Hexagonal Sn2GeN from first principles

This crystal was modelled from Ti2GeN (P63/mmc) by replacing Ti by Sn.

VASP relaxed the cell in r2SCAN, with PBE PAW potentials (N, Ge_d, Sn_d), a 520 eV cutoff, Gaussian smearing of 0.1 eV. A copy was also relaxed with PBEsol (VASP) and the machine-learned potential MACE-MPA-0.

Computing times, on virtual CPUs of a shared Intel Xeon server
Method | k-points | One run
r2SCAN (VASP) | 15×15×3 | not given
r2SCAN (GPAW) | 15×15×3 | 5.1 min on 8 CPUs
PBEsol (VASP) | 15×15×3 | not given
v2-sregTM (VASP) | 15×15×3 | not given
LAK (VASP) | 15×15×3 | not given
HSE06 (VASP) | 8×8×2 | not given
MACE-MPA-0 | n/a | under 1 s on 1 CPU
One run is the wall time to compute the 8-atom cell from scratch, at fixed geometry with those k-points, plus any analysis of its bands, orbitals and charges, which differs between methods.

A machine-learned potential finds that this structure, once disturbed, distorts and gains at least 102 meV per atom. The density of states is a broadened average over interpolated bands, and can be 20% or more from the value at the Fermi level itself.

Property | Method and value
Formation energy (eV/atom) | r2SCAN gives 0.530, PBEsol gives 0.311, MACE-MPA-0 gives 0.422
Volume per atom (Å³) | r2SCAN gives 18.77, PBEsol gives 18.38, MACE-MPA-0 gives 19.40
Bulk modulus (GPa) | MACE-MPA-0 gives 59
Density of states at E_F (states/eV per atom) | r2SCAN gives 0.36, PBEsol gives 0.38

It has no band gap in r2SCAN.

At 0 K, MACE-MPA-0 finds it unstable, with imaginary vibration at the zone centre (down to 190i cm⁻¹). In r2SCAN it is unstable against its elements.

The crystal is hexagonal (P63/mmc). Its primitive cell in POSCAR format:
Sn2GeN
1.0
0 2.8368 1.6379
0 -2.8368 1.6379
16.1547 0 0
N Sn Ge
2 4 2
Direct
0 0 0
0 0 0.5
0.3333 0.6667 0.5921
0.6667 0.3333 0.4079
0.6667 0.3333 0.0921
0.3333 0.6667 0.9079
0.3333 0.6667 0.25
0.6667 0.3333 0.75